Relaxed structures: LaY3O6

One point defect at a time was put into LaY3O6: Y vacancy (site 3 of 3); La vacancy. The perfect cell has 70 atoms. Its lattice was held, and the atoms relaxed.

LaY3O6 (R3), relaxed in HSE06:
{"group": "R3", "cell": {"a": 5.875, "c": 15.183}, "sites": [["La", "3a", 0, 0, 0.3686], ["O", "9b", 0.008, 0.3037, 0.2463], ["O", "9b", 0.0284, 0.7314, 0.7492], ["Y", "3a", 0, 0, 0.1461], ["Y", "3a", 0, 0, 0.6415], ["Y", "3a", 0, 0, 0.8574]]}

LaY3O6 (R3), relaxed in r2SCAN+rVV10:
{"group": "R3", "cell": {"a": 5.885, "c": 15.065}, "sites": [["La", "3a", 0, 0, 0.3703], ["O", "9b", 0.0083, 0.3034, 0.2461], ["O", "9b", 0.03, 0.7331, 0.7488], ["Y", "3a", 0, 0, 0.1456], ["Y", "3a", 0, 0, 0.6409], ["Y", "3a", 0, 0, 0.8585]]}

A neutral Y vacancy (site 3 of 3) in LaY3O6 (R3), 70-atom cell, spin-polarized, relaxed in HSE06:
{"group": "R3", "cell": {"a": 15.543, "c": 15.183}, "sites": [["La", "3a", 0, 0, 0.3358], ["La", "9b", 0.0556, 0.8144, 0.0367], ["La", "9b", 0.1434, 0.4304, 0.3672], ["O", "9b", 0.0079, 0.6547, 0.0857], ["O", "9b", 0.0178, 0.3498, 0.2454], ["O", "9b", 0.018, 0.4707, 0.4147], ["O", "9b", 0.037, 0.1461, 0.5818], ["O", "9b", 0.0488, 0.4523, 0.7473], ["O", "9b", 0.0539, 0.1455, 0.2493], ["O", "9b", 0.0587, 0.4987, 0.0851], ["O", "9b", 0.0593, 0.1534, 0.9142], ["O", "9b", 0.1193, 0.0906, 0.7493], ["O", "9b", 0.133, 0.7687, 0.9175], ["O", "9b", 0.1386, 0.7468, 0.5787], ["O", "9b", 0.1573, 0.1185, 0.4144], ["O", "9b", 0.1603, 0.7733, 0.2481], ["O", "9b", 0.1755, 0.0904, 0.0831], ["Y", "3a", 0, 0, 0.6395], ["Y", "3a", 0, 0, 0.8555], ["Y", "9b", 0.0463, 0.8102, 0.524], ["Y", "9b", 0.0466, 0.8065, 0.8148], ["Y", "9b", 0.0472, 0.8051, 0.31], ["Y", "9b", 0.1384, 0.4302, 0.8618], ["Y", "9b", 0.141, 0.4246, 0.6354], ["Y", "9b", 0.1464, 0.435, 0.1434]]}

A neutral Y vacancy (site 3 of 3) in LaY3O6 (R3), 70-atom cell, spin-polarized, relaxed in PBEsol:
{"group": "R3", "cell": {"a": 15.501, "c": 15.024}, "sites": [["La", "3a", 0, 0, 0.6638], ["La", "9b", 0.0474, 0.237, 0.2994], ["La", "9b", 0.1508, 0.7176, 0.626], ["O", "9b", 0.003, 0.3174, 0.4217], ["O", "9b", 0.0185, 0.6771, 0.247], ["O", "9b", 0.0285, 0.9097, 0.2506], ["O", "9b", 0.0304, 0.5631, 0.4164], ["O", "9b", 0.0381, 0.8818, 0.5858], ["O", "9b", 0.0539, 0.5602, 0.0851], ["O", "9b", 0.0584, 0.587, 0.7533], ["O", "9b", 0.0853, 0.9144, 0.9189], ["O", "9b", 0.1191, 0.3821, 0.5871], ["O", "9b", 0.1371, 0.3565, 0.9194], ["O", "9b", 0.1457, 0.0565, 0.7521], ["O", "9b", 0.146, 0.0362, 0.4182], ["O", "9b", 0.1536, 0.0604, 0.0855], ["O", "9b", 0.1671, 0.393, 0.2483], ["Y", "3a", 0, 0, 0.1426], ["Y", "3a", 0, 0, 0.3607], ["Y", "9b", 0.0421, 0.2346, 0.8067], ["Y", "9b", 0.0451, 0.2323, 0.5244], ["Y", "9b", 0.0489, 0.2415, 0.0309], ["Y", "9b", 0.1353, 0.7109, 0.3569], ["Y", "9b", 0.1407, 0.7139, 0.8512], ["Y", "9b", 0.144, 0.7136, 0.1413]]}

A neutral Y vacancy (site 3 of 3) in LaY3O6 (R3), 70-atom cell, spin-polarized, relaxed in r2SCAN:
{"group": "R3", "cell": {"a": 15.593, "c": 15.162}, "sites": [["La", "3a", 0, 0, 0.3344], ["La", "9b", 0.0542, 0.8161, 0.04], ["La", "9b", 0.1433, 0.43, 0.3678], ["O", "9b", 0.0081, 0.6554, 0.0862], ["O", "9b", 0.0181, 0.3499, 0.2449], ["O", "9b", 0.0191, 0.471, 0.4146], ["O", "9b", 0.0368, 0.146, 0.582], ["O", "9b", 0.0479, 0.4512, 0.7465], ["O", "9b", 0.0565, 0.1461, 0.2464], ["O", "9b", 0.0595, 0.4996, 0.0845], ["O", "9b", 0.0597, 0.1533, 0.9144], ["O", "9b", 0.1192, 0.0907, 0.7494], ["O", "9b", 0.1336, 0.7696, 0.9176], ["O", "9b", 0.1385, 0.7471, 0.5793], ["O", "9b", 0.1566, 0.1179, 0.4138], ["O", "9b", 0.1602, 0.7732, 0.2479], ["O", "9b", 0.1736, 0.0878, 0.0827], ["Y", "3a", 0, 0, 0.6395], ["Y", "3a", 0, 0, 0.8564], ["Y", "9b", 0.0458, 0.8034, 0.3098], ["Y", "9b", 0.0464, 0.8065, 0.8157], ["Y", "9b", 0.0465, 0.8106, 0.5247], ["Y", "9b", 0.1389, 0.4308, 0.8617], ["Y", "9b", 0.1408, 0.4249, 0.6353], ["Y", "9b", 0.1466, 0.4352, 0.1428]]}

A neutral Y vacancy (site 3 of 3) in LaY3O6 (R3), 70-atom cell, spin-polarized, relaxed in r2SCAN+rVV10:
{"group": "R3", "cell": {"a": 15.569, "c": 15.065}, "sites": [["La", "3a", 0, 0, 0.3317], ["La", "9b", 0.0543, 0.8178, 0.0423], ["La", "9b", 0.1428, 0.43, 0.3686], ["O", "9b", 0.0086, 0.6565, 0.0868], ["O", "9b", 0.0185, 0.3506, 0.2444], ["O", "9b", 0.0186, 0.471, 0.4148], ["O", "9b", 0.0368, 0.1463, 0.5825], ["O", "9b", 0.0468, 0.4497, 0.7456], ["O", "9b", 0.059, 0.1471, 0.2429], ["O", "9b", 0.0598, 0.5003, 0.084], ["O", "9b", 0.0599, 0.1533, 0.9148], ["O", "9b", 0.1193, 0.0907, 0.7496], ["O", "9b", 0.1342, 0.7706, 0.9183], ["O", "9b", 0.138, 0.7467, 0.5801], ["O", "9b", 0.1551, 0.1171, 0.4131], ["O", "9b", 0.1605, 0.7732, 0.2477], ["O", "9b", 0.1702, 0.0846, 0.0829], ["Y", "3a", 0, 0, 0.6394], ["Y", "3a", 0, 0, 0.8571], ["Y", "9b", 0.0451, 0.8023, 0.3096], ["Y", "9b", 0.0465, 0.8106, 0.5253], ["Y", "9b", 0.0467, 0.8065, 0.816], ["Y", "9b", 0.1384, 0.4304, 0.862], ["Y", "9b", 0.1409, 0.4248, 0.6351], ["Y", "9b", 0.1472, 0.4361, 0.1424]]}

A neutral La vacancy in LaY3O6 (R3), 70-atom cell, spin-polarized, relaxed in HSE06:
{"group": "R3", "cell": {"a": 15.543, "c": 15.183}, "sites": [["La", "9b", 0.0519, 0.8169, 0.0389], ["La", "9b", 0.1423, 0.4292, 0.3708], ["O", "9b", 0.0094, 0.6922, 0.4201], ["O", "9b", 0.0135, 0.3465, 0.2444], ["O", "9b", 0.0249, 0.4742, 0.413], ["O", "9b", 0.0364, 0.145, 0.5812], ["O", "9b", 0.0484, 0.4503, 0.7453], ["O", "9b", 0.0561, 0.1446, 0.2286], ["O", "9b", 0.0621, 0.1567, 0.9107], ["O", "9b", 0.0635, 0.5011, 0.0853], ["O", "9b", 0.1197, 0.0894, 0.7502], ["O", "9b", 0.1305, 0.7623, 0.9115], ["O", "9b", 0.1395, 0.7458, 0.5812], ["O", "9b", 0.1481, 0.0758, 0.079], ["O", "9b", 0.1595, 0.773, 0.252], ["O", "9b", 0.1828, 0.1375, 0.4173], ["Y", "3a", 0, 0, 0.1576], ["Y", "3a", 0, 0, 0.6414], ["Y", "3a", 0, 0, 0.8575], ["Y", "9b", 0.047, 0.8075, 0.8145], ["Y", "9b", 0.0491, 0.8088, 0.5313], ["Y", "9b", 0.0507, 0.8138, 0.3055], ["Y", "9b", 0.1386, 0.4292, 0.149], ["Y", "9b", 0.1426, 0.4268, 0.8544], ["Y", "9b", 0.1445, 0.4287, 0.6407]]}

A neutral La vacancy in LaY3O6 (R3), 70-atom cell, spin-polarized, relaxed in PBEsol:
{"group": "R3", "cell": {"a": 15.501, "c": 15.024}, "sites": [["La", "9b", 0.0485, 0.2393, 0.2963], ["La", "9b", 0.1507, 0.7192, 0.6256], ["O", "9b", 0.0012, 0.3192, 0.4222], ["O", "9b", 0.0214, 0.6785, 0.2477], ["O", "9b", 0.0306, 0.9115, 0.2491], ["O", "9b", 0.0335, 0.5677, 0.4207], ["O", "9b", 0.046, 0.8604, 0.581], ["O", "9b", 0.0517, 0.5594, 0.0798], ["O", "9b", 0.0608, 0.5895, 0.7515], ["O", "9b", 0.0731, 0.9252, 0.9225], ["O", "9b", 0.1158, 0.3808, 0.5892], ["O", "9b", 0.1386, 0.3572, 0.9199], ["O", "9b", 0.1459, 0.0593, 0.7754], ["O", "9b", 0.146, 0.0371, 0.4174], ["O", "9b", 0.1566, 0.0621, 0.0881], ["O", "9b", 0.1695, 0.3979, 0.2486], ["Y", "3a", 0, 0, 0.1412], ["Y", "3a", 0, 0, 0.3586], ["Y", "3a", 0, 0, 0.8446], ["Y", "9b", 0.0434, 0.234, 0.5199], ["Y", "9b", 0.0472, 0.2403, 0.8116], ["Y", "9b", 0.0505, 0.2396, 0.0277], ["Y", "9b", 0.1412, 0.7135, 0.1358], ["Y", "9b", 0.1426, 0.7147, 0.8522], ["Y", "9b", 0.1463, 0.7138, 0.3594]]}

A neutral La vacancy in LaY3O6 (R3), 70-atom cell, spin-polarized, relaxed in r2SCAN:
{"group": "R3", "cell": {"a": 15.593, "c": 15.162}, "sites": [["La", "9b", 0.053, 0.818, 0.0403], ["La", "9b", 0.1419, 0.4279, 0.3718], ["O", "9b", 0.0107, 0.6914, 0.4196], ["O", "9b", 0.0138, 0.3467, 0.2438], ["O", "9b", 0.0246, 0.4743, 0.4125], ["O", "9b", 0.0361, 0.1448, 0.5819], ["O", "9b", 0.0481, 0.4491, 0.7447], ["O", "9b", 0.0571, 0.1451, 0.2267], ["O", "9b", 0.0622, 0.1571, 0.9107], ["O", "9b", 0.0652, 0.5022, 0.0852], ["O", "9b", 0.1196, 0.0889, 0.7509], ["O", "9b", 0.1308, 0.7627, 0.9108], ["O", "9b", 0.1389, 0.7454, 0.581], ["O", "9b", 0.1475, 0.0753, 0.0778], ["O", "9b", 0.1592, 0.7731, 0.2536], ["O", "9b", 0.1897, 0.1428, 0.418], ["Y", "3a", 0, 0, 0.1562], ["Y", "3a", 0, 0, 0.6421], ["Y", "3a", 0, 0, 0.8587], ["Y", "9b", 0.0472, 0.8081, 0.8146], ["Y", "9b", 0.0486, 0.8093, 0.5322], ["Y", "9b", 0.0497, 0.814, 0.3058], ["Y", "9b", 0.1406, 0.4302, 0.1485], ["Y", "9b", 0.142, 0.4264, 0.8545], ["Y", "9b", 0.1446, 0.4279, 0.6398]]}

A neutral La vacancy in LaY3O6 (R3), 70-atom cell, spin-polarized, relaxed in r2SCAN+rVV10:
{"group": "R3", "cell": {"a": 15.569, "c": 15.065}, "sites": [["La", "9b", 0.0526, 0.8189, 0.0415], ["La", "9b", 0.1417, 0.4285, 0.3725], ["O", "9b", 0.0096, 0.6911, 0.42], ["O", "9b", 0.0141, 0.3469, 0.2438], ["O", "9b", 0.0239, 0.4743, 0.4124], ["O", "9b", 0.0362, 0.1452, 0.5822], ["O", "9b", 0.0473, 0.4485, 0.7442], ["O", "9b", 0.0589, 0.1463, 0.2255], ["O", "9b", 0.0623, 0.1573, 0.9103], ["O", "9b", 0.0644, 0.5021, 0.0852], ["O", "9b", 0.1194, 0.0892, 0.7506], ["O", "9b", 0.1312, 0.7632, 0.9113], ["O", "9b", 0.1387, 0.745, 0.5814], ["O", "9b", 0.1467, 0.0737, 0.0774], ["O", "9b", 0.1597, 0.7731, 0.2533], ["O", "9b", 0.1851, 0.1397, 0.418], ["Y", "3a", 0, 0, 0.1565], ["Y", "3a", 0, 0, 0.6417], ["Y", "3a", 0, 0, 0.8591], ["Y", "9b", 0.047, 0.8075, 0.8143], ["Y", "9b", 0.0485, 0.8092, 0.5327], ["Y", "9b", 0.0495, 0.8129, 0.3059], ["Y", "9b", 0.1408, 0.4308, 0.1479], ["Y", "9b", 0.1416, 0.4264, 0.8549], ["Y", "9b", 0.1444, 0.4279, 0.6393]]}
